Relaxed structures from a DFT study of Be on Zr's site in ZrO2 (P42/nmc)

They can include metastable forms and reference structures, such as a clean host or a free molecule. Learned potentials proposed many of the starting structures, and made any amorphous part.

A periodic cell (1 Be, 40 O and 19 Zr atoms, charge -2), relaxed in DD-RSH-CAM:
60
Lattice="3.6008 7.2017 -5.2272 3.6008 7.2017 5.2272 7.2017 -3.6008 -5.2272" pbc="T T T"
O 9.904 2.755 -8.171
O 8.188 4.573 -7.599
Zr 6.398 4.504 -6.63
Zr 9.95 4.542 -6.508
O 6.335 2.744 -5.598
O 9.838 2.671 -5.58
O 13.439 9.932 -5.55
O 6.23 6.241 -5.543
O 9.877 6.392 -5.53
O 8.138 4.529 -4.966
O 7.998 8.089 -5.027
O 8.103 0.881 -4.911
O 4.27 4.402 -4.872
O 11.751 8.127 -4.916
Zr 8.111 2.731 -3.958
Zr 11.74 9.988 -4.006
Zr 8.227 -0.904 -3.851
Zr 4.5 2.61 -3.905
Zr 4.516 6.23 -3.915
Zr 8.115 6.342 -3.897
Zr 11.719 6.349 -3.922
Zr 8.168 9.832 -3.94
O 6.289 2.609 -2.982
O 9.879 2.79 -2.978
O 6.302 6.076 -2.989
O 9.961 10.115 -2.983
O 6.414 10.171 -2.963
O 6.371 -0.892 -2.915
O 2.69 2.662 -2.891
O 9.917 6.138 -2.926
O 8.341 8.118 -2.562
O 4.503 0.888 -2.35
O 8.131 0.904 -2.282
O 4.456 4.508 -2.267
O 8.045 4.454 -2.311
O 11.662 8.075 -2.337
O 8.126 11.879 -2.217
O 4.595 8.174 -2.106
Zr 6.329 0.967 -1.356
Zr 9.861 4.453 -1.404
Zr 2.709 0.867 -1.272
Zr 2.633 4.492 -1.305
Zr 6.239 4.76 -1.252
Zr 9.839 8.052 -1.272
Zr 6.315 11.515 -1.248
Be 5.474 8.123 -0.753
O 2.685 2.709 -0.295
O 6.286 2.702 -0.335
O 9.919 6.225 -0.321
O 6.057 6.573 -0.336
O 6.087 9.666 -0.304
O 4.578 4.517 0.341
O 7.951 4.606 0.259
O 8.341 8.093 0.312
O 1.009 0.878 0.437
O 4.266 8.111 0.393
Zr 8.211 6.35 1.321
Zr 4.548 6.275 1.369
O 6.38 6.312 2.295
O 4.533 8.016 2.984

A periodic cell (40 O and 20 Zr atoms), relaxed in DD-RSH-CAM:
60
Lattice="3.6008 7.2017 -5.2272 3.6008 7.2017 5.2272 7.2017 -3.6008 -5.2272" pbc="T T T"
O 9.897 2.724 -8.119
O 8.095 4.52 -7.533
Zr 6.309 4.513 -6.5
Zr 9.907 4.511 -6.538
O 6.283 2.703 -5.503
O 9.909 2.719 -5.507
O 6.321 6.325 -5.513
O 9.88 6.303 -5.516
O 13.482 9.903 -5.505
O 8.107 0.919 -4.916
O 4.516 4.525 -4.914
O 8.079 4.505 -4.918
O 8.114 8.126 -4.919
O 11.68 8.101 -4.917
Zr 8.105 -0.894 -3.926
Zr 4.514 2.712 -3.925
Zr 8.107 2.712 -3.893
Zr 4.504 6.316 -3.887
Zr 8.107 6.318 -3.923
Zr 11.713 6.312 -3.888
Zr 8.103 9.916 -3.887
Zr 11.705 9.909 -3.92
O 6.314 -0.916 -2.901
O 2.717 2.695 -2.895
O 6.295 2.73 -2.891
O 9.915 2.702 -2.894
O 6.316 6.302 -2.894
O 9.9 6.333 -2.903
O 6.293 9.929 -2.894
O 9.911 9.889 -2.89
O 4.517 0.896 -2.308
O 8.096 0.932 -2.303
O 4.498 4.529 -2.299
O 8.115 4.494 -2.306
O 4.516 8.093 -2.308
O 8.096 8.123 -2.306
O 11.718 8.094 -2.308
O 8.117 11.701 -2.305
Zr 2.708 0.916 -1.31
Zr 6.305 0.911 -1.279
Zr 2.708 4.512 -1.277
Zr 6.313 4.508 -1.306
Zr 9.902 4.505 -1.277
Zr 6.307 8.11 -1.277
Zr 9.907 8.112 -1.311
Zr 6.308 11.714 -1.307
O 2.679 2.704 -0.281
O 6.32 2.722 -0.273
O 6.294 6.299 -0.277
O 9.912 6.317 -0.294
O 6.314 9.923 -0.286
O 0.883 0.899 0.31
O 4.481 4.502 0.312
O 8.113 4.517 0.304
O 4.518 8.12 0.305
O 8.084 8.103 0.307
Zr 4.505 6.316 1.309
Zr 8.104 6.313 1.327
O 6.298 6.322 2.332
O 4.499 8.126 2.922

A periodic cell (1 Be, 40 O and 19 Zr atoms, charge +3, atomic moments summing to 0.8 μB), relaxed in r2SCAN:
60
Lattice="3.6008 7.2017 -5.2272 3.6008 7.2017 5.2272 7.2017 -3.6008 -5.2272" pbc="T T T"
O 10.007 2.88 -8.093
O 7.97 4.386 -7.691
Zr 6.227 4.454 -6.587
Zr 9.724 4.502 -6.54
O 9.965 2.7 -5.457
O 6.271 6.213 -5.502
O 13.506 9.887 -5.474
O 6.324 2.797 -5.423
O 9.841 6.332 -5.405
O 8.062 0.978 -5.093
O 8.149 4.481 -5.071
O 11.899 7.962 -5.087
O 7.909 8.127 -4.806
Zr 8.086 -0.811 -4.07
Zr 4.498 6.168 -4.051
Zr 8.015 6.247 -4.017
Zr 8.068 9.991 -4.021
Zr 4.592 2.661 -3.909
Zr 8.111 2.707 -3.923
Zr 11.706 9.857 -3.945
Zr 11.521 6.43 -3.766
O 6.275 10.104 -3.071
O 6.386 -1.145 -2.857
O 9.914 2.628 -2.846
O 6.347 2.753 -2.807
O 6.265 6.522 -2.821
O 9.647 6.737 -2.827
O 9.753 9.681 -2.828
O 8.04 0.9 -2.472
O 4.57 4.535 -2.481
O 8.136 4.563 -2.458
O 8.151 11.748 -2.517
O 11.79 8.174 -2.445
O 4.545 0.88 -2.239
O 7.248 8.613 -1.457
Zr 6.299 11.686 -1.468
Zr 2.802 4.592 -1.406
Be 6.124 7.335 -1.45
Zr 2.671 0.903 -1.317
Zr 6.361 0.866 -1.314
Zr 9.853 4.439 -1.274
Zr 6.366 4.458 -1.298
O 4.686 8.094 -1.188
Zr 9.972 8.149 -1.195
O 6.817 9.582 -0.645
O 2.673 2.784 -0.46
O 10.059 6.221 -0.327
O 6.377 6.329 -0.259
O 6.396 2.628 -0.209
O 4.592 4.518 0.109
O 7.978 11.631 0.126
O 8.107 4.477 0.195
O 4.551 8.195 0.265
O 1.03 0.872 0.385
O 8.562 8.02 0.456
Zr 4.546 6.263 1.26
Zr 8.087 6.264 1.298
O 6.3 9.871 2.096
O 6.293 6.421 2.348
O 4.384 8.236 2.812

A periodic cell (1 Be, 40 O and 19 Zr atoms, charge +2), relaxed in r2SCAN:
60
Lattice="3.6008 7.2017 -5.2272 3.6008 7.2017 5.2272 7.2017 -3.6008 -5.2272" pbc="T T T"
O 9.86 2.706 -8.101
O 8.06 4.555 -7.628
Zr 9.961 4.488 -6.703
Zr 6.306 4.456 -6.497
O 10.196 2.854 -5.488
O 6.135 6.318 -5.535
O 13.477 10.038 -5.499
O 6.172 2.644 -5.409
O 10.08 6.161 -5.393
O 8.027 4.477 -5.021
O 8.14 7.997 -5.033
O 11.986 7.991 -4.989
O 8.327 0.99 -4.946
Zr 4.438 6.397 -3.971
Zr 11.687 9.86 -3.973
Zr 8.223 -0.765 -3.85
Zr 8.143 2.747 -3.872
Zr 8.044 6.243 -3.911
Zr 8.019 9.786 -3.929
Zr 4.596 2.88 -3.732
Zr 11.611 6.427 -3.7
O 6.269 6.125 -2.957
O 9.959 2.659 -2.909
O 9.83 9.878 -2.862
O 6.36 -0.956 -2.832
O 2.705 2.782 -2.831
O 6.376 2.829 -2.823
O 9.796 6.42 -2.789
O 6.348 10.196 -2.827
O 4.611 0.948 -2.405
O 8.051 0.977 -2.359
O 8.184 4.512 -2.352
O 7.842 8.05 -2.388
O 8.225 11.888 -2.398
O 4.495 4.505 -2.321
O 4.675 7.94 -2.298
O 11.628 8.144 -2.329
Be 6.175 7.349 -1.76
Zr 9.66 8.197 -1.455
Zr 2.72 0.903 -1.404
Zr 6.358 11.918 -1.449
Zr 6.337 0.768 -1.251
Zr 6.349 4.438 -1.278
Zr 2.701 4.519 -1.27
Zr 9.889 4.692 -1.198
O 6.231 6.292 -0.428
O 6.304 8.7 -0.357
O 2.729 2.646 -0.224
O 6.431 2.568 -0.23
O 9.662 6.57 -0.178
O 7.854 11.63 0.197
O 0.742 1.051 0.328
O 4.559 4.397 0.252
O 8.055 4.526 0.276
O 7.533 8.373 0.336
O 5.194 8.36 0.454
Zr 4.614 6.204 1.209
Zr 8.098 6.297 1.327
O 6.337 6.495 2.305
O 4.431 8.24 2.903

A periodic cell (1 Be, 40 O and 19 Zr atoms, charge +3, atomic moments summing to 0.9 μB), relaxed in r2SCAN:
60
Lattice="3.6008 7.2017 -5.2272 3.6008 7.2017 5.2272 7.2017 -3.6008 -5.2272" pbc="T T T"
O 10.01 2.878 -8.094
O 7.968 4.385 -7.69
Zr 6.225 4.453 -6.584
Zr 9.721 4.498 -6.541
O 9.959 2.695 -5.458
O 6.278 6.213 -5.5
O 13.517 9.888 -5.476
O 6.33 2.793 -5.423
O 9.84 6.331 -5.406
O 8.062 0.974 -5.088
O 4.39 4.429 -5.099
O 8.148 4.48 -5.069
O 11.896 7.967 -5.085
O 7.919 8.127 -4.812
Zr 8.084 -0.813 -4.069
Zr 4.503 6.168 -4.051
Zr 8.018 6.248 -4.016
Zr 8.067 9.988 -4.019
Zr 4.595 2.653 -3.911
Zr 8.113 2.705 -3.921
Zr 11.707 9.856 -3.943
Zr 11.528 6.427 -3.766
O 2.706 2.676 -3.125
O 6.272 10.119 -3.078
O 6.385 -1.144 -2.856
O 9.918 2.634 -2.848
O 6.344 2.75 -2.809
O 6.272 6.532 -2.819
O 9.653 6.728 -2.827
O 9.755 9.676 -2.827
O 8.038 0.903 -2.466
O 4.578 4.54 -2.482
O 8.137 4.56 -2.459
O 8.155 11.749 -2.517
O 11.793 8.17 -2.444
O 4.549 0.876 -2.252
O 7.209 8.641 -1.47
Zr 6.299 11.69 -1.467
Zr 2.809 4.588 -1.409
Be 6.117 7.327 -1.444
Zr 2.675 0.904 -1.316
Zr 6.359 0.867 -1.311
Zr 9.857 4.441 -1.273
Zr 6.37 4.457 -1.296
O 4.68 8.08 -1.181
Zr 9.982 8.146 -1.196
O 6.781 9.609 -0.645
O 2.675 2.782 -0.459
O 10.058 6.22 -0.324
O 6.373 6.324 -0.252
O 6.396 2.632 -0.209
O 4.587 4.513 0.109
O 8.114 4.477 0.198
O 4.542 8.19 0.262
O 1.036 0.872 0.388
O 8.536 8.019 0.428
Zr 4.548 6.258 1.259
Zr 8.087 6.267 1.299
O 6.294 6.421 2.352
O 4.39 8.239 2.818

A periodic cell (1 Be, 40 O and 19 Zr atoms, charge +2), relaxed in r2SCAN:
60
Lattice="3.6008 7.2017 -5.2272 3.6008 7.2017 5.2272 7.2017 -3.6008 -5.2272" pbc="T T T"
O 9.82 2.707 -8.08
O 8.074 4.612 -7.626
Zr 9.918 4.473 -6.652
Zr 6.301 4.538 -6.537
Zr 9.976 7.918 -6.45
O 6.112 2.715 -5.491
O 6.068 6.358 -5.531
O 13.44 10.027 -5.507
O 10.152 2.818 -5.441
O 10.074 6.15 -5.329
O 8.136 8.017 -5.068
O 8.248 1.048 -5.037
O 8.021 4.528 -5.031
O 11.98 7.936 -5.047
Zr 11.714 9.842 -4.037
Zr 8.161 -0.688 -3.916
Zr 8.2 2.793 -3.891
Zr 8.098 6.299 -3.874
Zr 4.427 6.385 -3.934
Zr 4.602 2.894 -3.809
Zr 7.987 9.785 -3.824
Zr 11.633 6.391 -3.682
O 10.006 2.666 -2.89
O 6.373 2.935 -2.927
O 6.313 6.228 -2.929
O 9.913 9.912 -2.932
O 6.394 -0.957 -2.76
O 2.756 2.782 -2.818
O 6.257 10.16 -2.805
O 9.834 6.38 -2.735
O 8.19 11.757 -2.461
O 4.66 0.932 -2.44
O 8.031 1.054 -2.425
O 8.212 4.512 -2.355
O 4.509 4.57 -2.384
O 8.043 8.147 -2.449
O 11.677 8.118 -2.402
O 4.597 7.815 -2.18
Be 5.949 7.2 -1.657
Zr 9.8 8.244 -1.461
Zr 6.332 11.915 -1.46
Zr 2.807 0.92 -1.418
Zr 6.38 4.394 -1.313
Zr 2.742 4.503 -1.289
Zr 9.911 4.719 -1.149
O 6.144 6.219 -0.406
O 6.516 2.559 -0.323
O 6.299 8.636 -0.339
O 2.65 2.635 -0.202
O 9.688 6.618 -0.129
O 4.525 4.335 0.189
O 7.811 11.658 0.17
O 8.062 4.556 0.269
O 7.529 8.32 0.359
O 0.603 1.061 0.467
O 5.178 8.295 0.513
Zr 4.623 6.118 1.182
Zr 8.146 6.293 1.37
O 6.326 6.426 2.332
O 4.481 8.3 3.001

A periodic cell (1 Be, 40 O and 19 Zr atoms, charge -1, atomic moments summing to 0.9 μB), relaxed in r2SCAN:
60
Lattice="3.6008 7.2017 -5.2272 3.6008 7.2017 5.2272 7.2017 -3.6008 -5.2272" pbc="T T T"
O 9.913 2.8 -8.084
O 10.086 6.044 -8.077
O 8.106 4.484 -7.582
Zr 6.342 4.486 -6.568
Zr 10.013 4.492 -6.461
O 6.291 6.278 -5.601
O 9.906 2.63 -5.482
O 6.238 2.761 -5.514
O 9.824 6.39 -5.515
O 13.426 9.935 -5.454
O 8.028 0.966 -5.018
O 4.321 4.471 -4.964
O 8.171 4.499 -4.973
O 11.789 8.075 -4.994
O 8.002 8.154 -4.902
Zr 8.161 -0.789 -4.025
Zr 4.506 2.672 -3.965
Zr 8.124 2.736 -3.887
Zr 4.504 6.268 -3.891
Zr 8.101 6.324 -3.932
Zr 11.689 6.315 -3.912
Zr 11.7 9.932 -3.94
Zr 8.09 9.958 -3.909
O 6.316 5.87 -3.093
O 6.295 10.185 -2.998
O 2.7 2.598 -2.945
O 9.914 2.656 -2.866
O 6.284 2.775 -2.879
O 9.861 6.43 -2.87
O 9.867 9.815 -2.88
O 8.048 0.929 -2.383
O 11.696 8.132 -2.412
O 4.585 0.825 -2.289
O 4.413 4.467 -2.34
O 8.165 4.459 -2.323
O 8.16 11.742 -2.337
O 7.838 8.081 -2.211
O 4.838 7.848 -2.067
Zr 2.62 4.538 -1.362
Zr 6.27 4.601 -1.358
Zr 2.739 0.908 -1.316
Zr 6.354 0.977 -1.268
Zr 9.903 4.447 -1.286
Zr 9.707 8.091 -1.326
Be 6.355 8.167 -1.312
Zr 6.311 11.543 -1.3
O 6.055 6.635 -0.548
O 6.289 9.648 -0.413
O 2.673 2.757 -0.334
O 9.96 6.242 -0.262
O 6.361 2.702 -0.248
O 4.657 4.529 0.263
O 7.928 4.613 0.265
O 1.005 0.891 0.422
O 8.38 8.044 0.392
O 4.082 8.144 0.475
Zr 4.504 6.323 1.291
Zr 8.28 6.283 1.398
O 6.355 6.393 2.179
O 4.496 8.105 2.985

A periodic cell (1 Be, 40 O and 19 Zr atoms, charge -1, atomic moments summing to 0.9 μB), relaxed in r2SCAN:
60
Lattice="3.6008 7.2017 -5.2272 3.6008 7.2017 5.2272 7.2017 -3.6008 -5.2272" pbc="T T T"
O 10.015 2.875 -8.106
O 8.104 4.443 -7.593
Zr 6.378 4.448 -6.573
Zr 10.003 4.533 -6.483
O 6.227 6.218 -5.552
O 9.86 2.638 -5.519
O 6.33 2.755 -5.458
O 9.868 6.39 -5.501
O 13.486 9.899 -5.486
O 8.058 0.888 -4.975
O 8.176 4.518 -4.961
O 11.802 8.09 -4.984
O 7.999 8.102 -4.896
Zr 8.137 2.678 -3.954
Zr 4.483 6.123 -4.013
Zr 11.669 6.298 -3.95
Zr 8.124 -0.904 -3.904
Zr 8.074 6.297 -3.876
Zr 8.115 9.916 -3.928
Zr 11.733 9.904 -3.9
Zr 4.612 2.642 -3.816
O 6.344 10.321 -3.088
O 2.691 2.595 -3.036
O 6.243 6.023 -3.006
O 6.33 -1.056 -2.877
O 9.9 2.631 -2.868
O 9.872 6.481 -2.876
O 6.366 2.774 -2.823
O 9.875 9.816 -2.847
O 8.032 0.898 -2.358
O 4.442 4.444 -2.352
O 11.736 8.18 -2.387
O 4.558 0.929 -2.28
O 8.162 4.565 -2.326
O 8.191 11.782 -2.325
O 7.848 8.114 -2.2
O 4.835 8.349 -2.066
Zr 6.293 11.592 -1.379
Zr 2.708 0.863 -1.297
Zr 6.338 0.98 -1.252
Zr 2.647 4.5 -1.327
Zr 9.887 4.46 -1.272
Zr 6.29 4.697 -1.288
Be 6.367 8.048 -1.302
Zr 9.743 8.093 -1.314
O 6.048 9.565 -0.547
O 2.704 2.706 -0.371
O 6.281 6.566 -0.402
O 9.942 6.244 -0.276
O 6.332 2.708 -0.202
O 7.844 11.518 0.236
O 4.629 4.542 0.257
O 8.014 4.536 0.267
O 0.992 0.846 0.435
O 8.384 8.108 0.384
O 4.069 8.087 0.479
Zr 4.524 6.302 1.318
Zr 8.157 6.313 1.296
O 6.353 6.4 2.289
O 4.478 8.113 2.988
